Relaxed structures: TlAgSe

Superlattices of TlAgSe and TlAgS were built with (100) interfaces. Each has n planes of Se and then n of S, and n was varied. Each stands free: its atoms and lattice relaxed, so the two kinds of layer share one in-plane lattice. The two pure crystals are given unstrained, in the same structure.

TlAgSe (P4/nmm), relaxed in HSE06 (VASP):
{"group": "P4/nmm", "origin": 2, "cell": {"a": 4.378, "c": 8.29}, "sites": [["Ag", "2a", 0.25, 0.75, 0], ["Se", "2c", 0.25, 0.25, 0.2073], ["Tl", "2c", 0.25, 0.25, 0.6642]]}

TlAgSe (P4/nmm), relaxed in PBEsol (GPAW):
{"group": "P4/nmm", "origin": 2, "cell": {"a": 4.297, "c": 7.897}, "sites": [["Ag", "2a", 0.25, 0.75, 0], ["Se", "2c", 0.25, 0.25, 0.216], ["Tl", "2c", 0.25, 0.25, 0.6577]]}

TlAgSe (P4/nmm), relaxed in r2SCAN (VASP):
{"group": "P4/nmm", "origin": 2, "cell": {"a": 4.349, "c": 8.205}, "sites": [["Ag", "2a", 0.25, 0.75, 0], ["Se", "2c", 0.25, 0.25, 0.2111], ["Tl", "2c", 0.25, 0.25, 0.6566]]}

TlAgSe (P4/nmm), relaxed in MS2 (GPAW):
{"group": "P4/nmm", "origin": 2, "cell": {"a": 4.314, "c": 7.966}, "sites": [["Ag", "2a", 0.25, 0.75, 0], ["Se", "2c", 0.25, 0.25, 0.2147], ["Tl", "2c", 0.25, 0.25, 0.6602]]}

Tl2Ag2SeS (P4mm), 1 + 1 superlattice, relaxed in PBEsol (GPAW):
{"group": "P4mm", "cell": {"a": 4.206, "c": 7.916}, "sites": [["Ag", "2c", 0, 0.5, 0.9908], ["S", "1a", 0, 0, 0.7895], ["Se", "1b", 0.5, 0.5, 0.2148], ["Tl", "1a", 0, 0, 0.3529], ["Tl", "1b", 0.5, 0.5, 0.6612]]}

Tl2Ag2SeS (P4mm), 1 + 1 superlattice, relaxed in r2SCAN (VASP):
{"group": "P4mm", "cell": {"a": 4.26, "c": 8.226}, "sites": [["Ag", "2c", 0, 0.5, 0.9912], ["S", "1a", 0, 0, 0.7944], ["Se", "1b", 0.5, 0.5, 0.21], ["Tl", "1a", 0, 0, 0.3509], ["Tl", "1b", 0.5, 0.5, 0.6624]]}

Tl2Ag2SeS (P4mm), 1 + 1 superlattice, relaxed in rev-vdW-DF2 (VASP):
{"group": "P4mm", "cell": {"a": 4.262, "c": 8.041}, "sites": [["Ag", "2c", 0, 0.5, 0.9911], ["S", "1a", 0, 0, 0.7893], ["Se", "1b", 0.5, 0.5, 0.2144], ["Tl", "1a", 0, 0, 0.354], ["Tl", "1b", 0.5, 0.5, 0.66]]}

Tl2Ag2SeS (P4mm), 1 + 1 superlattice, relaxed in MS2 (GPAW):
{"group": "P4mm", "cell": {"a": 4.23, "c": 7.998}, "sites": [["Ag", "2c", 0, 0.5, 0.9931], ["S", "1a", 0, 0, 0.788], ["Se", "1b", 0.5, 0.5, 0.2129], ["Tl", "1a", 0, 0, 0.3496], ["Tl", "1b", 0.5, 0.5, 0.6633]]}

Tl2Ag2SeS (P21/m), 2 + 2 superlattice, relaxed in PBEsol (GPAW):
{"group": "P2_1/m", "cell": {"a": 7.946, "b": 4.204, "c": 8.393, "beta": 90.49}, "sites": [["Ag", "2e", 0, 0.75, 0.6245], ["Ag", "2e", 0.0002, 0.25, 0.8748], ["S", "2e", 0.2007, 0.75, 0.8758], ["Se", "2e", 0.2239, 0.75, 0.3768], ["Tl", "2e", 0.3436, 0.25, 0.1132], ["Tl", "2e", 0.3437, 0.25, 0.6391]]}

Tl2Ag2SeS (P21/m), 2 + 2 superlattice, relaxed in r2SCAN (VASP):
{"group": "P2_1/m", "cell": {"a": 8.25, "b": 4.258, "c": 8.508, "beta": 91.12}, "sites": [["Ag", "2e", 0.001, 0.75, 0.6246], ["Ag", "2e", 0.0012, 0.25, 0.8748], ["S", "2e", 0.1968, 0.75, 0.8783], ["Se", "2e", 0.2183, 0.75, 0.3789], ["Tl", "2e", 0.3415, 0.25, 0.1156], ["Tl", "2e", 0.3438, 0.25, 0.6401]]}

TlAgS (P4/nmm), relaxed in HSE06 (VASP):
{"group": "P4/nmm", "origin": 2, "cell": {"a": 4.208, "c": 8.36}, "sites": [["Ag", "2a", 0.25, 0.75, 0], ["S", "2c", 0.25, 0.25, 0.1995], ["Tl", "2c", 0.25, 0.25, 0.667]]}

TlAgS (P4/nmm), relaxed in PBEsol (GPAW):
{"group": "P4/nmm", "origin": 2, "cell": {"a": 4.141, "c": 7.862}, "sites": [["Ag", "2a", 0.25, 0.75, 0], ["S", "2c", 0.25, 0.25, 0.2097], ["Tl", "2c", 0.25, 0.25, 0.6551]]}

TlAgS (P4/nmm), relaxed in r2SCAN (VASP):
{"group": "P4/nmm", "origin": 2, "cell": {"a": 4.187, "c": 8.193}, "sites": [["Ag", "2a", 0.25, 0.75, 0], ["S", "2c", 0.25, 0.25, 0.205], ["Tl", "2c", 0.25, 0.25, 0.6574]]}

TlAgS (P4/nmm), relaxed in rev-vdW-DF2 (VASP):
{"group": "P4/nmm", "origin": 2, "cell": {"a": 4.192, "c": 7.988}, "sites": [["Ag", "2a", 0.25, 0.75, 0], ["S", "2c", 0.25, 0.25, 0.2097], ["Tl", "2c", 0.25, 0.25, 0.6541]]}

TlAgS (P4/nmm), relaxed in MS2 (GPAW):
{"group": "P4/nmm", "origin": 2, "cell": {"a": 4.167, "c": 7.966}, "sites": [["Ag", "2a", 0.25, 0.75, 0], ["S", "2c", 0.25, 0.25, 0.2103], ["Tl", "2c", 0.25, 0.25, 0.6572]]}
